Relaxed structures: Ti4PdPt3Ge4

One point defect at a time was put into Ti4PdPt3Ge4: Pd-on-Ge antisite; Pt vacancy. The perfect cell has 24 atoms. Its lattice was held, and the atoms relaxed.

Ti4PdPt3Ge4 (P-43m), relaxed in r2SCAN (VASP):
{"group": "P-43m", "cell": {"a": 5.943}, "sites": [["Ge", "4e", 0.2512, 0.2512, 0.7488], ["Pd", "1b", 0.5, 0.5, 0.5], ["Pt", "3d", 0, 0, 0.5], ["Ti", "4e", 0.2501, 0.2501, 0.2501]]}

A neutral Pd-on-Ge antisite in Ti4PdPt3Ge4 (P-43m), 24-atom cell, relaxed in r2SCAN (VASP):
{"group": "R3m", "cell": {"a": 8.405, "c": 20.588}, "sites": [["Ge", "3a", 0, 0, 0.749], ["Ge", "9b", 0.0048, 0.5024, 0.2494], ["Ge", "9b", 0.1674, 0.3348, 0.0845], ["Pd", "3a", 0, 0, 0.1208], ["Pd", "3a", 0, 0, 0.2502], ["Pd", "3a", 0, 0, 0.6251], ["Pt", "9b", 0.0126, 0.5063, 0.6263], ["Pt", "9b", 0.1672, 0.3344, 0.4581], ["Ti", "3a", 0, 0, 0.001], ["Ti", "3a", 0, 0, 0.4999], ["Ti", "9b", 0.0005, 0.5002, 0.9995], ["Ti", "9b", 0.0012, 0.5006, 0.5002]]}

A neutral Pd-on-Ge antisite in Ti4PdPt3Ge4 (P-43m), 24-atom cell, relaxed in PBEsol (GPAW):
{"group": "R3m", "cell": {"a": 8.361, "c": 20.48}, "sites": [["Ge", "3a", 0, 0, 0.7489], ["Ge", "9b", 0.0053, 0.5027, 0.2494], ["Ge", "9b", 0.1672, 0.3345, 0.0845], ["Pd", "3a", 0, 0, 0.1208], ["Pd", "3a", 0, 0, 0.25], ["Pd", "3a", 0, 0, 0.6252], ["Pt", "9b", 0.0122, 0.5061, 0.6263], ["Pt", "9b", 0.1672, 0.3345, 0.4581], ["Ti", "3a", 0, 0, 0.0007], ["Ti", "3a", 0, 0, 0.5], ["Ti", "9b", 0.0004, 0.5002, 0.5003], ["Ti", "9b", 0.0007, 0.5003, 0.9995]]}

A neutral Pt vacancy in Ti4PdPt3Ge4 (P-43m), 24-atom cell, relaxed in r2SCAN (VASP):
{"group": "I-4m2", "cell": {"a": 8.405, "c": 11.886}, "sites": [["Ge", "8i", 0, 0.2444, 0.1211], ["Ge", "8i", 0, 0.2536, 0.6253], ["Pd", "4f", 0, 0.5, 0.5007], ["Pt", "2b", 0, 0, 0.5], ["Pt", "8h", 0.249, 0.251, 0.75], ["Ti", "8i", 0, 0.2285, 0.8845], ["Ti", "8i", 0, 0.249, 0.3753]]}

A neutral Pt vacancy in Ti4PdPt3Ge4 (P-43m), 24-atom cell, relaxed in PBEsol (GPAW):
{"group": "I-4m2", "cell": {"a": 8.361, "c": 11.824}, "sites": [["Ge", "8i", 0, 0.2441, 0.1207], ["Ge", "8i", 0, 0.254, 0.6251], ["Pd", "4f", 0, 0.5, 0.5006], ["Pt", "2b", 0, 0, 0.5], ["Pt", "8h", 0.2491, 0.2509, 0.75], ["Ti", "8i", 0, 0.2287, 0.8847], ["Ti", "8i", 0, 0.2491, 0.3753]]}
